Crystal record: HfSn2TiO8 (C2/m)

HfSn2TiO8 was derived from HfZr2TiO8 (C2/m; itself made from HfZrO4 by substitution) by replacing Zr by Sn.

How was it computed?
PBEsol: plane-wave DFT (VASP), gave the structure
r2SCAN0: hybrid DFT (VASP), at the PBEsol geometry
SevenNet-l3i5: machine-learned potential, relaxed for itself

Computing times, on virtual CPUs of a shared Intel Xeon server
Method | k-points | One run
PBEsol (VASP) | 5×5×5 | 3.4 min on 1 CPU
LAK (VASP) | 5×5×5 | 3.6 min on 4 CPUs
r2SCAN0 (VASP) | 3×3×3 | 7.3 min on 6 CPUs
SevenNet-l3i5 | n/a | under 1 s on 1 CPU
One run is the wall time to compute the 12-atom cell from scratch, at fixed geometry with those k-points, plus any analysis of its bands, orbitals and charges, which differs between methods.

A static permittivity above about 25 can be sensitive to the pseudopotentials for Hf and Ti. Programs then differ by 10 to 40%, and two that agree can share an error.

Where are the atoms?
The crystal is monoclinic, C2/m (No. 12), with a = 9.486 Å, b = 6.262 Å, c = 4.764 Å, β = 90.3°. Its sites are O 4i (0.648, 0, 0.186), 8j (0.405, 0.262, 0.311), 4i (0.152, 0, 0.210); Ti 2c (0, 0, 1/2); Sn 4e (1/4, 1/4, 0); Hf 2d (0, 1/2, 1/2).

What is known of its stability?
At 0 K, PBEsol finds no imaginary vibration at the zone centre.

What does the calculation predict?
Property | Method and value
Band gap (eV) | PBEsol gives 1.99, r2SCAN0 gives 4.90
Formation energy (eV/atom) | PBEsol gives −2.570, SevenNet-l3i5 gives −2.446
Volume per atom (Å³) | PBEsol gives 11.79, SevenNet-l3i5 gives 12.19
Mean static permittivity | PBEsol gives 28.1
Bulk modulus (GPa) | PBEsol gives 207, SevenNet-l3i5 gives 190
Harmonic-mean electron mass (m_e) | PBEsol gives 0.510

In PBEsol the gap is direct; the valence edge is mainly O p; the conduction edge is mainly Ti d and Sn s. LAK in the program VASP disagrees on the harmonic-mean electron mass, giving 0.721 m_e.